Hf5SSe4Te5 (P3m1)

This crystal was modelled from Pt5SSe4Te5 (P3m1; itself made from PtSe2 by substitution) by replacing Pt by Hf.

Method
The geometry is from r2SCAN+rVV10 (VASP, 450 eV cutoff) under symmetry constraints. Single-point runs followed with the hybrid HSE06 (VASP) and N12 (VASP). Values from rev-vdW-DF2 (VASP) follow a separate relaxation.

Computing times, on virtual CPUs of a shared AMD EPYC server
Method | k-points | One run
r2SCAN+rVV10 (VASP) | 9×9×1 | 2.6 min on 12 CPUs
rev-vdW-DF2 (VASP) | 9×9×1 | 96 s on 8 CPUs
N12 (VASP) | 9×9×1 | 4.6 min on 1 CPU
r2SCAN (VASP) | 9×9×1 | 31 min on 2 CPUs
HSE06 (VASP) | 10×10×1 | 60 min on 16 CPUs
One run is the wall time to compute the 15-atom cell from scratch, at fixed geometry with those k-points, plus any analysis of its bands, orbitals and charges, which differs between methods. HSE06 (VASP) takes its exact exchange from every second k-point along each axis.

The cell's proportions changed by 33% as it relaxed. The formation energy's elemental references include the S8 molecule. HSE06 tends to make a metal's bands too wide and its moments too large, so a GGA is often nearer to measurement. N12 is a nonseparable gradient functional of the Minnesota family, fitted to molecules and solids. The density of states is a broadened average over interpolated bands, and can be 20% or more from the value at the Fermi level itself.

Properties
Formation energy (eV/atom): r2SCAN+rVV10 gives −1.278, rev-vdW-DF2 gives −1.106
Volume per atom (Å³): r2SCAN+rVV10 gives 27.59, rev-vdW-DF2 gives 26.88
Density of states within 0.4 eV of E_F (states/eV per atom): r2SCAN+rVV10 gives 0.22, HSE06 gives 0.17, rev-vdW-DF2 gives 0.26, N12 gives 0.26

It has no band gap in r2SCAN+rVV10, and the states at the Fermi level are mainly Hf d. It has none in HSE06 either.

Structure
The crystal is trigonal, P3m1 (No. 156), with a = 3.836 Å, c = 32.467 Å. Its sites are S 1a (0, 0, 0.1614); Se 1a (0, 0, 0.3447), 1c (2/3, 1/3, 0.2493), 1c (2/3, 1/3, 0.4383), 1c (2/3, 1/3, 0.8532); Te 1c (2/3, 1/3, 0.0630), 1a (0, 0, 0.5374), 1a (0, 0, 0.7511), 1c (2/3, 1/3, 0.6486), 1a (0, 0, 0.9518); Hf 1b (1/3, 2/3, 0.0074), 1b (1/3, 2/3, 0.2019), 1b (1/3, 2/3, 0.3914), 1b (1/3, 2/3, 0.5930), 1b (1/3, 2/3, 0.8077).